Crystal record: K4SnP2 (R-3m)

This crystal was built from K4ZnP2 (R-3m) by replacing Zn by Cd, then replacing Cd by Sn.

VASP relaxed the cell in PBEsol, with PBE PAW potentials (P, K_sv, Sn_d), a 500 eV cutoff, Gaussian smearing of 0.1 eV. A copy was also relaxed with the machine-learned potential PET-OMat-S and revTPSS (VASP).

Computing times, on virtual CPUs of a shared server
Method | k-points | One run
PBEsol (VASP) | 8×8×8 | 2.7 min on 2 CPUs
revTPSS (VASP) | 8×8×8 | 4.2 min on 8 CPUs
PET-OMat-S | n/a | under 1 s on 1 CPU
One run is the wall time to compute the 7-atom cell from scratch, at fixed geometry with those k-points, plus any analysis of its bands, orbitals and charges, which differs between methods.

A machine-learned potential finds that this structure, once disturbed, distorts and gains at least 153 meV per atom. The density of states is a broadened average over interpolated bands, and can be 20% or more from the value at the Fermi level itself. The formation energy's elemental references include orthorhombic P.

Property | Method and value
Formation energy (eV/atom) | PBEsol gives −0.149, PET-OMat-S gives −0.171, revTPSS gives −0.184
Volume per atom (Å³) | PBEsol gives 35.81, PET-OMat-S gives 38.07, revTPSS gives 37.25
Bulk modulus (GPa) | PET-OMat-S gives 13
Density of states at E_F (states/eV per atom) | PBEsol gives 0.83, revTPSS gives 0.81
Shear modulus (GPa) | PET-OMat-S gives 7
Debye temperature from elasticity (K) | PET-OMat-S gives 184
Highest phonon at Γ (cm⁻¹) | PET-OMat-S gives 266

It has no band gap in PBEsol, and the states at the Fermi level are mainly P p and Sn p.

At 0 K, local-orbital PBEsol in the program SIESTA finds it unstable, with imaginary vibration at the zone centre (down to 144i cm⁻¹).

{"space_group": "R-3m (No. 166, hexagonal axes)", "abc_angstrom": [5.647, 5.647, 27.232], "angles": [90, 90, 120], "sites": [["P", "6c", 0, 0, 0.0914], ["K", "6c", 0, 0, 0.2115], ["K", "6c", 0, 0, 0.3946], ["Sn", "3a", 0, 0, 0]]}